Relaxed structures: NaOH

In NaOH, one O atom in 8 was replaced by N, F or Cl. All runs used one cell of 24 atoms, in which the atoms and the lattice relaxed.

N substituting for O in NaOH (P21/m), 1 in 8, spin-polarized, relaxed in PBEsol (GPAW) (doubtful: the cell's symmetry or starting geometry may have kept it from a lower structure):
24
Lattice="-1.7421 -3.4421 -5.5156 1.7421 -3.4421 5.5156 -4.9833 0 5.6004" pbc="T T T"
H -2.564 -4.303 -2.229
O -2.545 -4.303 -1.253
Na -0.854 -5.958 -0.97
Na -0.854 -2.648 -0.97
Na -4.218 -2.647 -0.91
Na -2.495 -0.861 1.044
Na -5.908 -4.303 1.097
Na -2.505 -4.303 1.051
O -0.816 -6.034 1.315
O -0.816 -2.572 1.315
O -4.188 -2.589 1.397
H -0.809 -5.925 2.287
H -0.809 -2.68 2.287
H -4.191 -2.592 2.373
H -0.81 -4.303 3.085
H -4.081 -4.303 3.289
H -4.222 -0.861 3.299
N -0.806 -4.303 4.126
O -4.069 -4.303 4.266
O -4.247 -0.861 4.274
Na -2.476 -2.516 4.605
Na -4.106 -4.303 6.595
O -2.446 -2.574 6.912
H -2.449 -2.571 7.888

F substituting for O in NaOH (P21/m), 1 in 8, spin-polarized, relaxed in PBEsol (GPAW) (doubtful: the cell's symmetry or starting geometry may have kept it from a lower structure):
24
Lattice="-1.7782 -3.3957 -6.4991 1.7782 -3.3957 6.4991 -5.0025 0 6.5378" pbc="T T T"
H -2.563 -4.245 -2.291
O -2.559 -4.245 -1.315
Na -0.763 -5.816 -1.003
Na -4.335 -2.67 -0.955
Na -0.763 -2.673 -1.003
Na -2.536 -4.245 1.043
O -0.843 -5.945 1.259
O -4.219 -2.551 1.312
O -0.843 -2.545 1.259
Na -2.514 -0.849 1.323
H -0.816 -5.733 2.215
H -0.816 -2.756 2.215
H -4.264 -2.636 2.283
H -3.956 -4.245 4.234
H -0.797 -4.245 4.192
H -4.331 -0.849 4.242
O -4.024 -4.245 5.207
F -0.781 -4.245 5.195
O -4.294 -0.849 5.218
Na -2.557 -2.424 5.544
Na -4.09 -4.245 7.585
Na -4.216 -0.849 7.604
O -2.441 -2.542 7.811
H -2.486 -2.458 8.782

Cl substituting for O in NaOH (P21/m), 1 in 8, spin-polarized, relaxed in PBEsol (GPAW) (doubtful: the cell's symmetry or starting geometry may have kept it from a lower structure):
24
Lattice="-1.7303 -3.3909 -6.8323 1.7303 -3.3909 6.8323 -5.1725 0 6.9183" pbc="T T T"
H -2.542 -4.239 -2.063
O -2.6 -4.239 -1.085
Na -4.453 -2.688 -0.907
Na -0.764 -5.781 -0.842
Na -0.764 -2.696 -0.842
Na -6.009 -4.239 1.224
Na -2.662 -4.239 1.198
O -4.286 -2.543 1.388
O -0.854 -5.794 1.524
O -0.854 -2.684 1.524
Na -2.643 -0.848 1.583
H -0.703 -6.171 2.415
H -4.343 -2.643 2.361
H -0.703 -2.306 2.415
H -0.867 -4.239 2.743
Cl -0.883 -4.239 4.16
H -4.241 -4.239 4.784
H -4.609 -0.848 4.812
O -4.179 -4.239 5.761
O -4.517 -0.848 5.786
Na -2.722 -2.399 5.926
Na -4.165 -4.239 8.075
O -2.556 -2.544 8.22
H -2.613 -2.443 9.194
